Trigonal Nb2IrCo from first principles

Nb2IrCo was built from Ti2IrCo (Fm-3m) by replacing Ti by Nb.

We optimised the atoms and lattice with plane-wave PBEsol in our DFT code, keeping the symmetry. We then ran OFR2 (VASP) on the result. For comparison we relaxed it with the hybrid HSE12s (our DFT code) and the machine-learned potential MACE-MPA-0.

Computing times, on virtual CPUs of a shared AMD EPYC server
Method | k-points | One run
PBEsol (our DFT code) | 10×10×10 | 1.8 min on 1 CPU
OFR2 (VASP) | 10×10×10 | not given
r2SCAN (our DFT code) | 10×10×10 | 74 s on 2 CPUs
HSE06 (our DFT code) | 8×8×8 | 55 s on 16 CPUs
HSE12s (our DFT code) | 8×8×8 | 79 s on 16 CPUs
MACE-MPA-0 | n/a | under 1 s on 1 CPU
PBEsol+DMFT (w2dynamics) | 14×14×14 | not given
One run is the wall time to compute the 8-atom cell from scratch, at fixed geometry with those k-points, plus any analysis of its bands, orbitals and charges, which differs between methods. DMFT's k-points and times are for primitive cells, which can have fewer atoms, and one run covers its bands and all the iterations of its loop.

A machine-learned potential finds that this structure, once disturbed, distorts and gains at least 92 meV per atom. The relaxed crystal lies within 0.1 Å of the higher symmetry Fm-3m. In a test of crystals so near a higher symmetry, about one in twenty had stopped over 1 meV per atom short of its minimum. Relaxed with PBEsol (GPAW) in place of PBEsol (our DFT code), this cell has a mean distance to the nearest neighbour of 2.62 Å in place of 2.69 Å, so its geometry is uncertain. HSE12s tends to make a metal's bands too wide and its moments too large, so a GGA is often nearer to measurement. HSE12s is a refit of the screened hybrid HSE06, with more exact exchange of half the range. OFR2 is an orbital-free form of r2SCAN, made for metals, which takes the density's Laplacian in place of the kinetic energy density. The density of states is a broadened average over interpolated bands, and can be 20% or more from the value at the Fermi level itself. Bulk Nb2IrCo was computed with one antiparallel order, which can lower its symmetry. At its relaxed geometry under PBEsol, the parallel order ends about 30 meV per magnetic atom higher, and no other order was tried.

Trigonal, R-3m (No. 166, hexagonal axes), with a = 4.395 Å, c = 21.705 Å
Nb 6c (0, 0, 0.3748), 6c (0, 0, 0.1253)
Co 3a (0, 0, 0), 3b (0, 0, 1/2)
Ir 6c (0, 0, 0.2502)

At 0 K, PBEsol finds it unstable, with imaginary vibration at the zone centre (down to 151i cm⁻¹).

Property | PBEsol | HSE12s | MACE-MPA-0 | OFR2
Formation energy (eV/atom) | −0.118 | n/a | −0.147 | n/a
Spin moment per atom (μB) | 0.00 | 0.22 | n/a | 0.00
Volume per atom (Å³) | 15.13 | n/a | 15.80 | n/a
Density of states within 0.4 eV of E_F (states/eV per atom) | 1.47 | 0.65 | n/a | 1.33

It has no band gap in PBEsol, and the states at the Fermi level are mainly Nb d and Co d. It has none in HSE12s either. In GPAW, PBEsol gives a formation energy of −0.177 eV/atom and a density of states within 0.4 eV of E_F of 1.08 states/eV per atom. Dynamical mean-field theory (PBEsol+DMFT in w2dynamics; U = 7.3 eV and J = 0.88 eV on Co d; U = 3 eV and J = 0.48 eV on Nb d) describes the paramagnet at 600 K. Such results depend on U and J. The paramagnet is a metal whose quasiparticles are damped, so its mass enhancement is rough. It has a mass enhancement of 1.7 and unscreened d moments of up to 0.9 μB.